Relaxed structures: ZrS2

Films of ZrS2 with (001) faces were cut to different thicknesses. Each has the bulk's composition, and bare surfaces. The in-plane lattice was held at the bulk's, and all atoms relaxed.

ZrS2 (Fd-3m), relaxed in HSE06:
{"group": "Fd-3m", "origin": 2, "cell": {"a": 10.45}, "sites": [["S", "32e", 0.0047, 0.0047, 0.2453], ["Zr", "16c", 0, 0, 0]]}

The (001) surface of ZrS2 (Fd-3m), 5.1 Å film, relaxed in HSE06:
12
Lattice="7.3891 0 0 0 7.3891 0 0 0 15.6243" pbc="T T F"
S 0 1.996 6.433
S 3.695 1.993 6.351
S 0 5.393 6.433
S 3.695 5.396 6.351
Zr 2.016 3.695 6.77
Zr 5.373 3.695 6.77
Zr 0 1.678 8.855
Zr 0 5.711 8.855
S 1.699 3.695 9.191
S 5.69 3.695 9.191
S 1.702 0 9.274
S 5.687 0 9.274

The (001) surface of ZrS2 (Fd-3m), 5.1 Å film, relaxed in PBEsol:
12
Lattice="7.2822 0 0 0 7.2822 0 0 0 15.6243" pbc="T T F"
S 0 1.938 6.433
S 3.641 1.926 6.363
S 0 5.344 6.433
S 3.641 5.356 6.363
Zr 1.978 3.641 6.773
Zr 5.304 3.641 6.773
Zr 0 1.663 8.851
Zr 0 5.619 8.851
S 1.703 3.641 9.191
S 5.579 3.641 9.191
S 1.715 0 9.261
S 5.567 0 9.261

The (001) surface of ZrS2 (Fd-3m), 5.1 Å film, relaxed in r2SCAN:
12
Lattice="7.4003 0 0 0 7.4003 0 0 0 15.6243" pbc="T T F"
S 0 1.992 6.43
S 3.7 1.989 6.354
S 0 5.409 6.43
S 3.7 5.412 6.354
Zr 2.017 3.7 6.767
Zr 5.383 3.7 6.767
Zr 0 1.683 8.857
Zr 0 5.717 8.857
S 1.708 3.7 9.194
S 5.692 3.7 9.194
S 1.711 0 9.271
S 5.689 0 9.271

The (001) surface of ZrS2 (Fd-3m), 7.7 Å film, relaxed in HSE06:
18
Lattice="7.3891 0 0 0 7.3891 0 0 0 18.1991" pbc="T T F"
S 3.695 2.005 6.296
S 3.695 5.384 6.296
S 0 1.988 6.559
S 0 5.401 6.559
Zr 1.986 3.695 6.718
Zr 5.404 3.695 6.718
S 1.801 0 9.032
S 5.588 0 9.032
Zr 0 1.847 9.1
Zr 0 5.542 9.1
S 1.801 3.695 9.167
S 5.588 3.695 9.167
Zr 1.986 0 11.482
Zr 5.404 0 11.482
S 0 1.707 11.64
S 0 5.683 11.64
S 3.695 1.69 11.903
S 3.695 5.699 11.903

The (001) surface of ZrS2 (Fd-3m), 7.7 Å film, relaxed in PBEsol:
18
Lattice="7.2822 0 0 0 7.2822 0 0 0 18.1991" pbc="T T F"
S 3.641 1.938 6.331
S 3.641 5.345 6.331
S 0 1.927 6.571
S 0 5.355 6.571
Zr 1.947 3.641 6.741
Zr 5.335 3.641 6.741
S 1.809 0 9.017
S 5.474 0 9.017
Zr 0 1.821 9.1
Zr 0 5.462 9.1
S 1.809 3.641 9.182
S 5.474 3.641 9.182
Zr 1.947 0 11.458
Zr 5.335 0 11.458
S 0 1.714 11.628
S 0 5.568 11.628
S 3.641 1.704 11.868
S 3.641 5.579 11.868

The (001) surface of ZrS2 (Fd-3m), 7.7 Å film, relaxed in r2SCAN:
18
Lattice="7.4003 0 0 0 7.4003 0 0 0 18.1991" pbc="T T F"
S 3.7 2 6.296
S 3.7 5.4 6.296
S 0 1.985 6.552
S 0 5.416 6.552
Zr 1.986 3.7 6.711
Zr 5.414 3.7 6.711
S 1.81 0 9.032
S 5.59 0 9.032
Zr 0 1.85 9.1
Zr 0 5.55 9.1
S 1.81 3.7 9.167
S 5.59 3.7 9.167
Zr 1.986 0 11.488
Zr 5.414 0 11.488
S 0 1.715 11.647
S 0 5.685 11.647
S 3.7 1.7 11.903
S 3.7 5.7 11.903

The (001) surface of ZrS2 (Fd-3m), 10.3 Å film, relaxed in HSE06:
24
Lattice="7.3891 0 0 0 7.3891 0 0 0 20.7739" pbc="T T F"
S 3.695 2.001 6.287
S 3.695 5.389 6.287
S 0 1.988 6.52
S 0 5.401 6.52
Zr 1.991 3.695 6.702
Zr 5.398 3.695 6.702
Zr 0 1.793 9.034
Zr 0 5.596 9.034
S 1.791 0 9.139
S 5.598 0 9.139
S 1.78 3.695 9.137
S 5.61 3.695 9.137
S 0 1.791 11.635
S 3.695 1.78 11.637
S 0 5.598 11.635
S 3.695 5.61 11.637
Zr 1.793 0 11.74
Zr 5.596 0 11.74
Zr 3.695 1.991 14.072
Zr 3.695 5.398 14.072
S 1.988 0 14.254
S 5.401 0 14.254
S 2.001 3.695 14.487
S 5.389 3.695 14.487

The (001) surface of ZrS2 (Fd-3m), 10.3 Å film, relaxed in PBEsol:
24
Lattice="7.2822 0 0 0 7.2822 0 0 0 20.7739" pbc="T T F"
S 3.641 1.933 6.345
S 3.641 5.349 6.345
S 0 1.931 6.554
S 0 5.352 6.554
Zr 1.952 3.641 6.747
Zr 5.331 3.641 6.747
S 1.802 0 9.134
S 5.48 0 9.134
Zr 0 1.769 9.062
Zr 0 5.513 9.062
S 1.787 3.641 9.176
S 5.495 3.641 9.176
S 0 1.802 11.64
S 3.641 1.787 11.597
S 0 5.48 11.64
S 3.641 5.495 11.597
Zr 1.769 0 11.712
Zr 5.513 0 11.712
Zr 3.641 1.952 14.027
Zr 3.641 5.331 14.027
S 1.931 0 14.22
S 5.352 0 14.22
S 1.933 3.641 14.429
S 5.349 3.641 14.429

The (001) surface of ZrS2 (Fd-3m), 10.3 Å film, relaxed in r2SCAN:
24
Lattice="7.4003 0 0 0 7.4003 0 0 0 20.7739" pbc="T T F"
S 3.7 1.996 6.285
S 3.7 5.405 6.285
S 0 1.985 6.511
S 0 5.416 6.511
Zr 1.992 3.7 6.694
Zr 5.409 3.7 6.694
Zr 0 1.796 9.031
Zr 0 5.605 9.031
S 1.799 0 9.133
S 5.602 0 9.133
S 1.789 3.7 9.136
S 5.611 3.7 9.136
S 0 1.799 11.641
S 3.7 1.789 11.638
S 0 5.602 11.641
S 3.7 5.611 11.638
Zr 1.796 0 11.743
Zr 5.605 0 11.743
Zr 3.7 1.992 14.08
Zr 3.7 5.409 14.08
S 1.985 0 14.263
S 5.416 0 14.263
S 1.996 3.7 14.489
S 5.405 3.7 14.489

The (001) surface of ZrS2 (Fd-3m), 12.9 Å film, relaxed in HSE06:
30
Lattice="7.3891 0 0 0 7.3891 0 0 0 23.3487" pbc="T T F"
S 3.695 2.001 6.268
S 3.695 5.388 6.268
S 0 1.989 6.505
S 0 5.4 6.505
Zr 1.989 3.695 6.684
Zr 5.4 3.695 6.684
Zr 0 1.802 9.026
Zr 0 5.587 9.026
S 1.793 0 9.102
S 5.596 0 9.102
S 1.785 3.695 9.122
S 5.604 3.695 9.122
S 0 1.773 11.607
S 0 5.616 11.607
Zr 1.847 0 11.674
Zr 5.542 0 11.674
S 3.695 1.773 11.742
S 3.695 5.616 11.742
S 1.901 0 14.247
S 5.488 0 14.247
S 1.91 3.695 14.227
S 5.479 3.695 14.227
Zr 3.695 1.802 14.323
Zr 3.695 5.587 14.323
Zr 1.705 3.695 16.665
Zr 5.684 3.695 16.665
S 3.695 1.989 16.843
S 3.695 5.4 16.843
S 0 2.001 17.081
S 0 5.388 17.081

The (001) surface of ZrS2 (Fd-3m), 12.9 Å film, relaxed in PBEsol:
30
Lattice="7.2822 0 0 0 7.2822 0 0 0 23.3487" pbc="T T F"
S 3.641 1.934 6.345
S 3.641 5.348 6.345
S 0 1.931 6.558
S 0 5.351 6.558
Zr 1.95 3.641 6.747
Zr 5.332 3.641 6.747
S 1.802 0 9.118
S 5.48 0 9.118
Zr 0 1.777 9.072
Zr 0 5.505 9.072
S 1.792 3.641 9.18
S 5.49 3.641 9.18
S 0 1.784 11.633
S 0 5.498 11.633
Zr 1.821 0 11.674
Zr 5.462 0 11.674
S 3.641 1.784 11.715
S 3.641 5.498 11.715
S 1.839 0 14.23
S 5.443 0 14.23
S 1.849 3.641 14.169
S 5.433 3.641 14.169
Zr 3.641 1.777 14.277
Zr 3.641 5.505 14.277
Zr 1.691 3.641 16.602
Zr 5.591 3.641 16.602
S 3.641 1.931 16.791
S 3.641 5.351 16.791
S 0 1.934 17.004
S 0 5.348 17.004

The (001) surface of ZrS2 (Fd-3m), 12.9 Å film, relaxed in r2SCAN:
30
Lattice="7.4003 0 0 0 7.4003 0 0 0 23.3487" pbc="T T F"
S 3.7 1.997 6.264
S 3.7 5.404 6.264
S 0 1.986 6.494
S 0 5.414 6.494
Zr 1.99 3.7 6.674
Zr 5.41 3.7 6.674
Zr 0 1.805 9.022
Zr 0 5.595 9.022
S 1.801 0 9.094
S 5.599 0 9.094
S 1.794 3.7 9.119
S 5.606 3.7 9.119
S 0 1.782 11.611
S 0 5.619 11.611
Zr 1.85 0 11.674
Zr 5.55 0 11.674
S 3.7 1.782 11.738
S 3.7 5.619 11.738
S 1.906 3.7 14.23
S 5.494 3.7 14.23
S 1.899 0 14.254
S 5.501 0 14.254
Zr 3.7 1.805 14.327
Zr 3.7 5.595 14.327
Zr 1.71 3.7 16.675
Zr 5.69 3.7 16.675
S 3.7 1.986 16.854
S 3.7 5.414 16.854
S 0 1.997 17.084
S 0 5.404 17.084
